Relaxed structures: La2PdCu3Ge4

One point defect at a time was put into La2PdCu3Ge4: Ge-on-Cu antisite (5-fold site); Pd-on-Cu antisite (5-fold site). The perfect cell has 30 atoms. Its lattice was held, and the atoms relaxed.

A neutral Ge-on-Cu antisite (5-fold site) in La2PdCu3Ge4 (P-4m2), 30-atom cell, relaxed in r2SCAN:
30
Lattice="4.3117 -4.3117 0 4.3117 8.6233 0 0 0 9.9285" pbc="T T T"
Pd 4.282 -4.242 0.004
Cu 2.226 -2.179 0.012
Cu 6.397 2.179 0.012
Pd 4.341 4.242 0.004
Ge 2.141 -0.016 1.281
Ge 2.171 4.328 1.281
Ge 6.468 4.312 1.333
La 4.338 -2.131 2.447
La 4.285 2.131 2.447
La 4.312 6.468 2.501
Cu 2.153 -0.004 3.724
Cu 2.159 4.316 3.724
Cu 6.468 4.312 3.773
Ge 4.326 -4.219 4.922
Ge 2.245 -2.143 4.929
Ge 4.312 0 4.95
Ge 6.379 2.143 4.929
Ge 4.297 4.219 4.922
Ge 2.156 2.156 4.951
Cu 4.346 -2.122 6.202
Cu 4.278 2.122 6.202
Ge 4.312 6.468 6.277
La 2.155 0.001 7.434
La 2.157 4.311 7.434
La 6.468 4.312 7.431
Ge 4.33 -2.133 8.607
Ge 4.294 2.133 8.607
Ge 4.312 6.468 8.819
Pd 4.312 0 9.922
Cu 2.156 2.156 9.918

A neutral Ge-on-Cu antisite (5-fold site) in La2PdCu3Ge4 (P-4m2), 30-atom cell, relaxed in PBEsol:
30
Lattice="4.2397 -4.2397 0 4.2397 8.4793 0 0 0 9.9782" pbc="T T T"
Pd 4.219 -4.162 0.006
Cu 2.197 -2.135 0.014
Cu 6.282 2.135 0.014
Pd 4.261 4.162 0.006
Ge 2.107 -0.014 1.299
Ge 6.359 4.24 1.342
Ge 2.132 4.253 1.299
La 4.264 -2.096 2.47
La 4.215 2.096 2.47
La 4.24 6.359 2.506
Cu 2.119 -0.003 3.722
Cu 2.121 4.243 3.722
Cu 6.359 4.24 3.763
Ge 4.254 -4.162 4.94
Ge 2.195 -2.107 4.948
Ge 6.284 2.107 4.948
Ge 4.226 4.162 4.94
Ge 4.24 0 4.976
Ge 2.12 2.12 4.976
Cu 4.267 -2.094 6.247
Cu 4.212 2.094 6.247
Ge 4.24 6.359 6.354
La 2.116 -0.001 7.464
La 2.123 4.241 7.464
La 6.359 4.24 7.465
Ge 4.261 -2.091 8.636
Ge 4.218 2.091 8.636
Ge 4.24 6.359 8.878
Pd 4.24 0 9.975
Cu 2.12 2.12 9.969

A neutral Pd-on-Cu antisite (5-fold site) in La2PdCu3Ge4 (P-4m2), 30-atom cell, relaxed in r2SCAN:
30
Lattice="4.3117 -4.3117 0 4.3117 8.6233 0 0 0 9.9285" pbc="T T T"
Cu 2.153 -2.15 0.013
Pd 0.007 -0.006 0.012
Cu 6.471 2.15 0.013
Cu 2.156 2.156 0
Pd 4.305 4.318 0.012
Ge 2.156 -0.004 1.309
Ge 6.468 0.004 1.309
Ge 6.468 4.312 1.301
La 4.319 -2.15 2.481
La 4.304 2.15 2.481
La 4.312 6.468 2.535
Cu 2.169 0.01 3.736
Cu 6.454 -0.01 3.736
Cu 6.468 4.312 3.723
Ge 4.306 -4.254 4.938
Ge 2.214 -2.162 4.941
Ge 6.409 2.162 4.941
Ge 4.317 4.254 4.938
Ge 4.312 0 4.979
Ge 2.156 2.156 4.977
Pd 4.312 6.468 6.129
Cu 4.323 -2.146 6.209
Cu 4.3 2.146 6.209
La 2.162 0.005 7.437
La 6.461 -0.005 7.437
La 6.468 4.312 7.445
Ge 4.304 -2.164 8.631
Ge 4.319 2.164 8.631
Ge 4.312 6.468 8.645
Pd 4.312 0 9.926

A neutral Pd-on-Cu antisite (5-fold site) in La2PdCu3Ge4 (P-4m2), 30-atom cell, relaxed in PBEsol:
30
Lattice="4.2397 -4.2397 0 4.2397 8.4793 0 0 0 9.9782" pbc="T T T"
Cu 2.116 -2.113 0.013
Pd 0.007 -0.006 0.013
Cu 2.12 2.12 0
Cu 6.363 2.113 0.013
Pd 4.232 4.246 0.013
Ge 2.12 -0.003 1.323
Ge 6.359 0.003 1.323
Ge 6.359 4.24 1.314
La 4.246 -2.114 2.494
La 4.233 2.114 2.494
La 4.24 6.359 2.552
Cu 2.135 0.014 3.731
Cu 6.344 -0.014 3.731
Cu 6.359 4.24 3.717
Ge 4.237 -4.183 4.96
Ge 2.178 -2.122 4.962
Ge 4.24 0 5.006
Ge 2.12 2.12 5.004
Ge 6.302 2.122 4.962
Ge 4.242 4.183 4.96
Pd 4.24 6.359 6.181
Cu 4.25 -2.111 6.264
Cu 4.229 2.111 6.264
La 2.126 0.005 7.475
La 6.353 -0.005 7.475
La 6.359 4.24 7.479
Ge 4.231 -2.129 8.668
Ge 4.248 2.129 8.668
Ge 4.24 6.359 8.677
Pd 4.24 0 9.976
